Relaxed structures: Al4As2SbP

One point defect at a time was put into Al4As2SbP: As-on-Al antisite (next to 1 As and 3 Sb); As vacancy (site 1 of 2). The perfect cell has 32 atoms. Its lattice was held, and the atoms relaxed.

Al4As2SbP (R3m), relaxed in LDA (VASP):
{"group": "R3m", "cell": {"a": 4.038, "c": 39.678}, "sites": [["Al", "3a", 0, 0, 0.2531], ["Al", "3a", 0, 0, 0.5048], ["Al", "3a", 0, 0, 0.7449], ["Al", "3a", 0, 0, 0.9968], ["As", "3a", 0, 0, 0.1914], ["As", "3a", 0, 0, 0.6834], ["P", "3a", 0, 0, 0.9373], ["Sb", "3a", 0, 0, 0.4383]]}

A neutral As-on-Al antisite (next to 1 As and 3 Sb) in Al4As2SbP (R3m), 32-atom cell, spin-polarized, relaxed in LDA (VASP):
{"group": "R3m", "cell": {"a": 8.075, "c": 39.678}, "sites": [["Al", "3a", 0, 0, 0.2469], ["Al", "3a", 0, 0, 0.5034], ["Al", "3a", 0, 0, 0.9945], ["Al", "9b", 0.0003, 0.5002, 0.9938], ["Al", "9b", 0.0048, 0.5024, 0.7561], ["Al", "9b", 0.167, 0.3339, 0.5798], ["Al", "9b", 0.167, 0.3339, 0.8374], ["As", "3a", 0, 0, 0.3081], ["As", "3a", 0, 0, 0.7544], ["As", "3a", 0, 0, 0.8208], ["As", "9b", 0.0007, 0.5003, 0.8172], ["As", "9b", 0.1668, 0.3337, 0.6416], ["P", "3a", 0, 0, 0.5628], ["P", "9b", 0.1675, 0.335, 0.8966], ["Sb", "3a", 0, 0, 0.0611], ["Sb", "9b", 0.013, 0.5065, 0.0602]]}

A neutral As vacancy (site 1 of 2) in Al4As2SbP (R3m), 32-atom cell, relaxed in LDA (VASP):
{"group": "R3m", "cell": {"a": 8.075, "c": 39.678}, "sites": [["Al", "3a", 0, 0, 0.0039], ["Al", "3a", 0, 0, 0.2544], ["Al", "3a", 0, 0, 0.494], ["Al", "3a", 0, 0, 0.7576], ["Al", "9b", 0.0231, 0.5115, 0.4903], ["Al", "9b", 0.1679, 0.3359, 0.0805], ["Al", "9b", 0.1681, 0.3361, 0.5885], ["Al", "9b", 0.1685, 0.337, 0.3382], ["As", "3a", 0, 0, 0.3177], ["As", "9b", 0.0013, 0.5007, 0.8086], ["As", "9b", 0.1668, 0.3337, 0.6501], ["P", "3a", 0, 0, 0.0633], ["P", "9b", 0.1704, 0.3407, 0.3982], ["Sb", "3a", 0, 0, 0.5612], ["Sb", "9b", 0.0024, 0.5012, 0.5586]]}
